Computed properties of NbSn3S7Se (P3m1)

This crystal was built from NbMo3S7Se (P3m1; itself made from MoS2 by substitution) by replacing Mo by Sn.

How was it computed?
Structure relaxed by PBE+D3(BJ) in the program GPAW.

Computing times, on virtual CPUs of a shared server
Method | k-points | One run
PBE+D3(BJ) (GPAW) | 11×11×1 | 1.7 min on 4 CPUs
One run is the wall time to compute the 12-atom cell from scratch, at fixed geometry with those k-points, plus any analysis of its bands, orbitals and charges, which differs between methods.

A machine-learned potential finds that this structure, once disturbed, distorts and gains at least 180 meV per atom. The density of states is a broadened average over interpolated bands, and can be 20% or more from the value at the Fermi level itself. The orbitals' densities at the program's own Fermi level add up to more than the PBE+D3(BJ) density of states. Two such values in three are over 10% too low, and some by half. The formation energy's elemental references include the S8 molecule.

Where are the atoms?
The crystal is trigonal (P3m1). Its primitive cell in extended XYZ format, in Å:
12
Lattice="-3.5299 0 0 1.765 -3.057 0 0 0 23.5386" pbc="T T T"
S -1.765 -1.019 16.289
S -1.765 -1.019 13.044
S 0 -2.038 22.397
S -1.765 -1.019 4.445
S 0 -2.038 7.101
S -1.765 -1.019 1.485
S 0 -2.038 10.343
Se 0 -2.038 18.987
Nb 0 -2.038 2.964
Sn -1.765 -1.019 20.794
Sn 0 -2.038 14.657
Sn -1.765 -1.019 8.724

What does the calculation predict?
Property | PBE+D3(BJ)
Formation energy (eV/atom) | −0.447
Volume per atom (Å³) | 21.17
Density of states within 0.4 eV of E_F (states/eV per atom) | 0.34

It has no band gap in PBE+D3(BJ), and the states at the Fermi level are mainly Nb d and S p.